Relaxed structures: Ca4BiTe2Br

Films of Ca4BiTe2Br with (100) faces were cut to different thicknesses. Each has the bulk's composition, and bare surfaces. Indices refer to the conventional cell of the ordered crystal (I4/mmm). The in-plane lattice was held at the bulk's, and all atoms relaxed.

The (100) surface of Ca4BiTe2Br (I4/mmm), 6.3 Å film, relaxed in HSE06:
16
Lattice="6.3435 0 0 0 12.8957 0 0 0 16.1312" pbc="T T F"
Bi 3.172 6.448 6.04
Te 0 3.085 6.338
Te 0 9.811 6.338
Ca 0 6.448 6.362
Ca 3.172 3.38 6.648
Ca 3.172 9.516 6.648
Br 3.172 0 6.692
Ca 0 0 6.949
Ca 3.172 6.448 9.182
Br 0 6.448 9.439
Ca 0 3.068 9.483
Ca 0 9.828 9.483
Ca 3.172 0 9.769
Te 3.172 3.363 9.793
Te 3.172 9.533 9.793
Bi 0 0 10.091

The (100) surface of Ca4BiTe2Br (I4/mmm), 6.3 Å film, relaxed in PBEsol:
16
Lattice="6.2625 0 0 0 12.6465 0 0 0 16.1312" pbc="T T F"
Bi 3.131 6.323 6.086
Te 0 3.047 6.351
Ca 0 6.323 6.392
Te 0 9.6 6.351
Br 3.131 0 6.7
Ca 3.131 3.277 6.666
Ca 3.131 9.37 6.666
Ca 0 0 6.945
Ca 3.131 6.323 9.186
Br 0 6.323 9.431
Ca 0 3.046 9.465
Ca 0 9.6 9.465
Ca 3.131 0 9.739
Te 3.131 3.276 9.78
Te 3.131 9.37 9.78
Bi 0 0 10.046

The (100) surface of Ca4BiTe2Br (I4/mmm), 6.3 Å film, relaxed in r2SCAN:
16
Lattice="6.3392 0 0 0 12.8625 0 0 0 16.1312" pbc="T T F"
Bi 3.17 6.431 6.068
Te 0 3.081 6.34
Te 0 9.781 6.34
Ca 0 6.431 6.359
Ca 3.17 3.361 6.643
Ca 3.17 9.501 6.643
Br 3.17 0 6.702
Ca 0 0 6.935
Ca 3.17 6.431 9.196
Br 0 6.431 9.43
Ca 0 3.07 9.488
Ca 0 9.792 9.488
Ca 3.17 0 9.772
Te 3.17 3.35 9.792
Te 3.17 9.512 9.792
Bi 0 0 10.063

The (100) surface of Ca4BiTe2Br (I4/mmm), 9.4 Å film, relaxed in HSE06:
24
Lattice="6.3435 0 0 0 12.8957 0 0 0 19.2624" pbc="T T F"
Te 0 3.124 6.349
Te 0 9.772 6.349
Bi 3.172 6.448 6.359
Br 3.172 0 6.475
Ca 0 6.448 6.466
Ca 0 0 6.617
Ca 3.172 3.393 6.552
Ca 3.172 9.503 6.552
Bi 0 0 9.631
Ca 3.172 0 9.631
Ca 0 3.114 9.631
Te 3.172 3.211 9.631
Br 0 6.448 9.631
Ca 3.172 6.448 9.631
Te 3.172 9.685 9.631
Ca 0 9.782 9.631
Ca 0 0 12.645
Ca 3.172 3.393 12.71
Ca 3.172 9.503 12.71
Br 3.172 0 12.787
Ca 0 6.448 12.797
Te 0 3.124 12.913
Bi 3.172 6.448 12.903
Te 0 9.772 12.913

The (100) surface of Ca4BiTe2Br (I4/mmm), 9.4 Å film, relaxed in PBEsol:
24
Lattice="6.2625 0 0 0 12.6465 0 0 0 19.2624" pbc="T T F"
Te 0 3.08 6.394
Bi 3.131 6.323 6.411
Te 0 9.567 6.394
Br 3.131 0 6.525
Ca 0 6.323 6.522
Ca 0 0 6.645
Ca 3.131 3.289 6.586
Ca 3.131 9.358 6.586
Bi 0 0 9.631
Ca 3.131 0 9.631
Ca 0 3.092 9.631
Te 3.131 3.152 9.631
Br 0 6.323 9.631
Ca 3.131 6.323 9.631
Te 3.131 9.495 9.631
Ca 0 9.554 9.631
Ca 0 0 12.617
Br 3.131 0 12.737
Ca 3.131 3.289 12.676
Ca 0 6.323 12.74
Ca 3.131 9.358 12.676
Te 0 3.08 12.868
Bi 3.131 6.323 12.852
Te 0 9.567 12.868

The (100) surface of Ca4BiTe2Br (I4/mmm), 9.4 Å film, relaxed in r2SCAN:
24
Lattice="6.3392 0 0 0 12.8625 0 0 0 19.2624" pbc="T T F"
Te 0 3.119 6.349
Te 0 9.743 6.349
Bi 3.17 6.431 6.374
Br 3.17 0 6.496
Ca 3.17 3.377 6.55
Ca 0 6.431 6.472
Ca 3.17 9.486 6.55
Ca 0 0 6.619
Bi 0 0 9.631
Ca 3.17 0 9.631
Ca 0 3.111 9.631
Te 3.17 3.207 9.631
Br 0 6.431 9.631
Ca 3.17 6.431 9.631
Te 3.17 9.655 9.631
Ca 0 9.751 9.631
Ca 0 0 12.643
Ca 3.17 3.377 12.713
Ca 3.17 9.486 12.713
Br 3.17 0 12.767
Ca 0 6.431 12.791
Te 0 3.119 12.913
Bi 3.17 6.431 12.889
Te 0 9.743 12.913

The (100) surface of Ca4BiTe2Br (I4/mmm), 12.5 Å film, relaxed in HSE06:
32
Lattice="6.3435 0 0 0 12.8957 0 0 0 22.3937" pbc="T T F"
Bi 3.172 6.448 6.212
Te 0 3.107 6.31
Te 0 9.788 6.31
Ca 0 6.448 6.387
Br 3.172 0 6.529
Ca 3.172 3.382 6.557
Ca 3.172 9.514 6.557
Ca 0 0 6.741
Ca 3.172 6.448 9.439
Ca 0 3.103 9.537
Br 0 6.448 9.528
Ca 0 9.792 9.537
Ca 3.172 0 9.646
Te 3.172 3.221 9.651
Te 3.172 9.675 9.651
Bi 0 0 9.793
Bi 3.172 6.448 12.601
Te 0 3.227 12.743
Ca 0 6.448 12.747
Te 0 9.669 12.743
Br 3.172 0 12.865
Ca 3.172 3.345 12.857
Ca 3.172 9.551 12.857
Ca 0 0 12.954
Ca 3.172 6.448 15.653
Ca 0 3.066 15.837
Ca 0 9.83 15.837
Br 0 6.448 15.865
Ca 3.172 0 16.006
Te 3.172 3.34 16.084
Te 3.172 9.555 16.084
Bi 0 0 16.182

The (100) surface of Ca4BiTe2Br (I4/mmm), 12.5 Å film, relaxed in PBEsol:
32
Lattice="6.2625 0 0 0 12.6465 0 0 0 22.3937" pbc="T T F"
Bi 3.131 6.323 6.289
Te 0 3.066 6.367
Te 0 9.581 6.367
Ca 0 6.323 6.462
Br 3.131 0 6.596
Ca 3.131 3.278 6.615
Ca 3.131 9.369 6.615
Ca 0 0 6.783
Ca 3.131 6.323 9.467
Ca 0 3.082 9.554
Br 0 6.323 9.563
Ca 0 9.565 9.554
Ca 3.131 0 9.676
Te 3.131 3.161 9.677
Te 3.131 9.486 9.677
Bi 0 0 9.804
Bi 3.131 6.323 12.59
Te 0 3.163 12.716
Ca 0 6.323 12.717
Te 0 9.484 12.716
Br 3.131 0 12.83
Ca 3.131 3.241 12.84
Ca 3.131 9.405 12.84
Ca 0 0 12.927
Ca 3.131 6.323 15.611
Ca 0 3.045 15.778
Br 0 6.323 15.798
Ca 0 9.601 15.778
Ca 3.131 0 15.932
Te 3.131 3.257 16.027
Te 3.131 9.389 16.027
Bi 0 0 16.104

The (100) surface of Ca4BiTe2Br (I4/mmm), 12.5 Å film, relaxed in r2SCAN:
32
Lattice="6.3392 0 0 0 12.8625 0 0 0 22.3937" pbc="T T F"
Bi 3.17 6.431 6.242
Te 0 3.104 6.311
Te 0 9.758 6.311
Ca 0 6.431 6.396
Br 3.17 0 6.545
Ca 3.17 3.365 6.554
Ca 3.17 9.497 6.554
Ca 0 0 6.732
Ca 0 3.1 9.541
Br 0 6.431 9.537
Ca 3.17 6.431 9.455
Ca 0 9.762 9.541
Te 3.17 3.214 9.649
Te 3.17 9.648 9.649
Ca 3.17 0 9.653
Bi 0 0 9.779
Bi 3.17 6.431 12.614
Te 0 3.217 12.745
Ca 0 6.431 12.74
Te 0 9.645 12.745
Ca 0 0 12.938
Br 3.17 0 12.856
Ca 3.17 3.331 12.853
Ca 3.17 9.532 12.853
Ca 3.17 6.431 15.661
Ca 0 3.066 15.84
Br 0 6.431 15.848
Ca 0 9.796 15.84
Ca 3.17 0 15.998
Te 3.17 3.327 16.083
Te 3.17 9.535 16.083
Bi 0 0 16.152

The (100) surface of Ca4BiTe2Br (I4/mmm), 15.7 Å film, relaxed in HSE06:
40
Lattice="6.3435 0 0 0 12.8957 0 0 0 25.5249" pbc="T T F"
Te 0 3.118 6.284
Bi 3.172 6.448 6.281
Te 0 9.777 6.284
Ca 0 6.448 6.403
Br 3.172 0 6.456
Ca 3.172 3.389 6.524
Ca 3.172 9.506 6.524
Ca 0 0 6.633
Ca 0 3.112 9.533
Ca 3.172 6.448 9.535
Ca 0 9.784 9.533
Ca 3.172 0 9.582
Te 3.172 3.219 9.61
Br 0 6.448 9.561
Te 3.172 9.676 9.61
Bi 0 0 9.665
Ca 0 0 12.762
Br 3.172 0 12.762
Te 0 3.225 12.762
Ca 3.172 3.356 12.762
Ca 0 6.448 12.762
Bi 3.172 6.448 12.762
Ca 3.172 9.54 12.762
Te 0 9.67 12.762
Bi 0 0 15.859
Ca 3.172 0 15.943
Te 3.172 3.219 15.915
Te 3.172 9.676 15.915
Ca 0 3.112 15.992
Br 0 6.448 15.964
Ca 3.172 6.448 15.99
Ca 0 9.784 15.992
Ca 0 0 18.892
Ca 3.172 3.389 19.001
Ca 3.172 9.506 19.001
Br 3.172 0 19.069
Ca 0 6.448 19.122
Te 0 3.118 19.24
Bi 3.172 6.448 19.243
Te 0 9.777 19.24

The (100) surface of Ca4BiTe2Br (I4/mmm), 15.7 Å film, relaxed in PBEsol:
40
Lattice="6.2625 0 0 0 12.6465 0 0 0 25.5249" pbc="T T F"
Te 0 3.075 6.367
Bi 3.131 6.323 6.382
Te 0 9.571 6.367
Br 3.131 0 6.545
Ca 0 6.323 6.505
Ca 3.131 3.284 6.6
Ca 3.131 9.362 6.6
Ca 0 0 6.696
Ca 3.131 0 9.63
Ca 0 3.089 9.576
Br 0 6.323 9.612
Ca 3.131 6.323 9.582
Ca 0 9.557 9.576
Bi 0 0 9.699
Te 3.131 3.158 9.653
Te 3.131 9.488 9.653
Ca 0 0 12.762
Br 3.131 0 12.762
Te 0 3.161 12.762
Ca 3.131 3.252 12.762
Ca 0 6.323 12.762
Bi 3.131 6.323 12.762
Ca 3.131 9.394 12.762
Te 0 9.485 12.762
Bi 0 0 15.826
Ca 3.131 0 15.895
Ca 0 3.089 15.949
Te 3.131 3.158 15.872
Br 0 6.323 15.912
Ca 3.131 6.323 15.943
Te 3.131 9.488 15.872
Ca 0 9.557 15.949
Ca 0 0 18.829
Ca 3.131 3.284 18.925
Ca 3.131 9.362 18.925
Br 3.131 0 18.98
Ca 0 6.323 19.02
Bi 3.131 6.323 19.143
Te 0 3.075 19.158
Te 0 9.571 19.158

The (100) surface of Ca4BiTe2Br (I4/mmm), 15.7 Å film, relaxed in r2SCAN:
40
Lattice="6.3392 0 0 0 12.8625 0 0 0 25.5249" pbc="T T F"
Te 0 3.114 6.287
Bi 3.17 6.431 6.303
Te 0 9.749 6.287
Ca 0 6.431 6.412
Br 3.17 0 6.479
Ca 3.17 3.372 6.522
Ca 3.17 9.49 6.522
Ca 0 0 6.635
Ca 0 3.109 9.537
Ca 3.17 6.431 9.542
Ca 0 9.754 9.537
Ca 3.17 0 9.591
Te 3.17 3.213 9.61
Br 0 6.431 9.567
Te 3.17 9.649 9.61
Bi 0 0 9.665
Ca 0 0 12.762
Br 3.17 0 12.762
Te 0 3.217 12.762
Ca 3.17 3.343 12.762
Ca 0 6.431 12.762
Bi 3.17 6.431 12.762
Ca 3.17 9.519 12.762
Te 0 9.646 12.762
Bi 0 0 15.86
Ca 3.17 0 15.934
Te 3.17 3.213 15.915
Te 3.17 9.649 15.915
Ca 0 3.109 15.988
Br 0 6.431 15.958
Ca 3.17 6.431 15.983
Ca 0 9.754 15.988
Ca 0 0 18.89
Br 3.17 0 19.046
Ca 3.17 3.372 19.003
Ca 3.17 9.49 19.003
Ca 0 6.431 19.112
Te 0 3.114 19.238
Bi 3.17 6.431 19.222
Te 0 9.749 19.238
